Computed properties of CsCdAlF6 (P312)

CsCdAlF6 was modelled from CsHgAlF6 (P312) by replacing Hg by Cd.

Method
We optimised the atoms and lattice with plane-wave r2SCAN in our DFT code, keeping the symmetry. We then ran PBEsol+SOC (VASP) on the result. For comparison we relaxed it with the hybrid HSE06 (our DFT code) and PBEsol (our DFT code).

Computing times, on virtual CPUs of a shared AMD EPYC server
Method | k-points | One run
r2SCAN (our DFT code) | 7×7×5 | 76 s on 1 CPU
r2SCAN (VASP) | 7×7×5 | not given
PBEsol (our DFT code) | 7×7×5 | 45 s on 1 CPU
PBEsol+SOC (VASP) | 7×7×5 | not given
SCAN (VASP) | 7×7×5 | not given
DD-RSH-CAM (VASP) | 4×4×3 | not given
HSE06 (our DFT code) | 7×7×5 | 2.1 min on 6 CPUs
HSE06 (VASP) | 8×8×6 | not given
HSE06+BSE (VASP) | 5×5×4 | not given
One run is the wall time to compute the 9-atom cell from scratch, at fixed geometry with those k-points, plus any analysis of its bands, orbitals and charges, which differs between methods. HSE06 (VASP) takes its exact exchange from every second k-point along each axis. One run of DD-RSH-CAM (VASP) leaves out the run for its permittivity. The time of a method with +BSE in its name includes its semilocal bands and screening, but not the run whose gap it borrows.

Properties
Property | r2SCAN | HSE06 | PBEsol | PBEsol+SOC
Band gap (eV) | 5.79 | 7.10 | 5.01 | 4.96
Formation energy (eV/atom) | −3.235 | −3.116 | −2.967 | n/a
Volume per atom (Å³) | 18.58 | 18.90 | 18.43 | n/a
Bulk modulus (GPa) | n/a | 33 | 34 | n/a
Harmonic-mean electron mass (m_e) | 0.636 | 0.621 | 0.632 | n/a
Shear modulus (GPa) | n/a | 12 | 12 | n/a
Debye temperature from elasticity (K) | n/a | 227 | 224 | n/a
Highest TO phonon at Γ (cm⁻¹) | 569 | 560 | 552 | n/a

In r2SCAN the gap is nearly direct; the valence edge is mainly F p. The hybrid DD-RSH-CAM in the program VASP disagrees on the band gap, giving 11.80 eV. Excitons were added by the Bethe-Salpeter equation (HSE06+BSE, in VASP), on PBEsol bands moved rigidly to the gap of HSE06. In tests, such excitons' binding energies lay up to 35% above those of published calculations. The ions are held still. In a polar crystal their screening weakens the real binding, at times severalfold if it is well under 1 eV. The equation's k-mesh and limited bands can put its refractive index 5% off, or 10% near the absorption edge. HSE06's gap is often 1 to 3 eV too narrow in a wide-gap crystal, and about 1 eV in a thin film, which puts the excitons too low by as much, and an index up to 15% too high. In HSE06+BSE, the lowest direct exciton's binding energy is 1.99 eV, the lowest bright exciton's energy is 5.82 eV and the mean refractive index at 589 nm is 1.47. The binding energy counts from the smallest direct gap, and that exciton is dark or weak.

Stability
At 0 K, r2SCAN finds no imaginary vibration at the zone centre.

Structure
Trigonal, P312 (No. 149), with a = 5.531 Å, c = 6.313 Å
F 6l (0.6462, 0.0548, 0.334)
Al 1f (2/3, 1/3, 1/2)
Cs 1a (0, 0, 0)
Cd 1d (1/3, 2/3, 1/2)

Cs has 6 F at 2.99 Å; Al has 6 F at 1.82 Å; Cd has 6 F at 2.23 Å.